Monoclinic Fe3Co8NiPd from first principles

This crystal was derived from Fe3Co8Ni2 (C2/m) by replacing 50% of the Ni by Pd in an ordered pattern.

Method
We optimised the atoms and lattice with plane-wave PBEsol in VASP, keeping the symmetry. We then ran r2SCAN (VASP) on the result. For comparison we relaxed it with the machine-learned potential SevenNet-0.

Computing times, on virtual CPUs of a shared Intel Xeon server
Method | k-points | One run
PBEsol (VASP) | 9×6×9 | 5.9 min on 16 CPUs
r2SCAN (VASP) | 9×6×9 | 20 min on 16 CPUs
SCAN+rVV10 (VASP) | 9×6×9 | 24 min on 16 CPUs
SevenNet-0 | n/a | under 1 s on 1 CPU
One run is the wall time to compute the 13-atom cell from scratch, at fixed geometry with those k-points, plus any analysis of its bands, orbitals and charges, which differs between methods.

The spins were started parallel, and another order may lie lower.

Structure
data_Fe3Co8NiPd
_symmetry_space_group_name_H-M 'Cm'
_symmetry_Int_Tables_number 8
_cell_length_a 14.658
_cell_length_b 3.503
_cell_length_c 5.563
_cell_angle_alpha 90
_cell_angle_beta 94.53
_cell_angle_gamma 90
loop_
_atom_site_label
_atom_site_fract_x
_atom_site_fract_y
_atom_site_fract_z
Fe1 0.0045 0 0.9961
Fe2 0.081 0 0.6085
Fe3 0.9226 0 0.4011
Co1 0.1554 0 0.2269
Co2 0.8422 0 0.7618
Co3 0.228 0 0.8439
Co4 0.7633 0 0.1581
Co5 0.303 0 0.4714
Co6 0.6943 0 0.5377
Co7 0.462 0 0.6872
Co8 0.5435 0 0.3078
Pd1 0.3835 0 0.0793
Ni1 0.6166 0 0.9202

Properties
Property | PBEsol | SevenNet-0 | r2SCAN
Formation energy (eV/atom) | 0.031 | 0.006 | n/a
Spin moment per atom (μB) | 1.66 | n/a | 1.82
Volume per atom (Å³) | 10.95 | 11.35 | n/a
Bulk modulus (GPa) | n/a | 184 | n/a

It has no band gap in PBEsol, and the states at the Fermi level are mainly Co d.

Stability
At 0 K, SevenNet-0 finds no imaginary vibration in a supercell of 52 atoms. In PBEsol it is unstable against its elements.